Orthorhombic Tm2Co2Tl from first principles

The starting structure is that of Er2Ni2In (P4/mbm), with Er replaced by Tm, Ni replaced by Co, and In replaced by Tl.

VASP relaxed the atoms and the lattice in PBE, with PBE PAW potentials (Co, Tm_3, Tl_d), a 520 eV cutoff, Gaussian smearing of 0.1 eV and 7×4×2 k-points along the computed cell's own vectors. The spins are collinear and spin–orbit coupling is left out, so no moment has an orbital part. An atom's moment is the part within a sphere round it, so the atoms' moments needn't add up to the cell's. In a test, such moments on V to Ni lay typically 0.2 to 0.4 μB from measured ordered moments. In a test, a search of spin orders like the one below ended with antiparallel spins for three in four known antiferromagnets, and with parallel ones for seven in eight ferromagnets.

Computing times, on virtual CPUs of a shared Intel Xeon server
Method | k-points | Work | Runs | Total CPU time
PBE (VASP) | 7×4×2 | 1 cell of 20 atoms, relaxed | 10 | 11 h
A total includes any relaxation, mostly from another method's geometry, and further runs for band edges, spin states, other properties or references, whose cells and meshes can differ.

The relaxed crystal lies within 0.1 Å of the higher symmetry P4/mbm. In a test of crystals so near a higher symmetry, about one in twenty had stopped over 1 meV per atom short of its minimum. The 4f electrons of Tm are frozen in the core, as in Tm³⁺, so no computed moment includes theirs. By Hund's rules the free ion has 7 μB, from spin and orbit together, and a crystal's field can lower that. The PBE formation energy is against the pure elements, each relaxed by the same method, and has no fitted corrections. In a test on known compounds, such values lay typically 0.05 eV per atom from measured enthalpies, and over 0.18 in one case of ten. It doesn't show whether the crystal is stable against other compounds.

The crystal is orthorhombic (Pmc21). Its 20-atom cell in POSCAR format:
Tm2Co2Tl
1.0
0 0 3.8117
7.1408 0 0
0 14.3702 0
Co Tm Tl
8 8 4
Direct
0 0.6143 0.0551
0 0.3866 0.4459
0 0.8866 0.3041
0 0.1143 0.1949
0 0.6143 0.5551
0 0.3866 0.9459
0 0.8866 0.8041
0 0.1143 0.6949
0.5 0.176 0.3386
0.5 0.8234 0.1611
0.5 0.3234 0.0889
0.5 0.676 0.4114
0.5 0.176 0.8386
0.5 0.8234 0.6611
0.5 0.3234 0.5889
0.5 0.676 0.9114
0 0.4997 0.2501
0 0.9997 0.9999
0 0.4997 0.7501
0 0.9997 0.4999

Spin moments in μB, without the 4f electrons of Tm, in the same order of atoms:
PBE: 0.80 −0.76 0.76 0.80 −0.80 0.76 −0.76 −0.80 −0.05 −0.13 −0.13 0.05 0.05 0.13 0.13 −0.05 0.00 0.00 0.00 0.00

Net spin moment of the 20-atom cell, without the 4f electrons of Tm: PBE gives 0.00 μB
Formation energy: PBE gives −0.215 eV/atom
Volume: PBE gives 19.56 Å³ per atom

In PBE the state given has antiparallel spins that cancel, and no gap or one of under 0.1 eV. Its spins started with sizes of 2.5 μB on Co. The cell was doubled to hold this order. The crystal was first relaxed from a start with parallel spins, and two other patterns of signs were then tried at that geometry. The lower lay 2 meV per atom of Co below the first state, so it was relaxed in its turn and is the one given. The first had parallel spins, with a net moment of 3.86 μB for this cell. So small a difference leaves the true order open. The relaxation kept the symmetry of the atoms and their starting spins. Any distortions of under 0.02 Å were then averaged out. The crystal started in the space group P4/mbm and ended in Pmc21. That change may belong to this one state at 0 K, and need not be seen in a sample.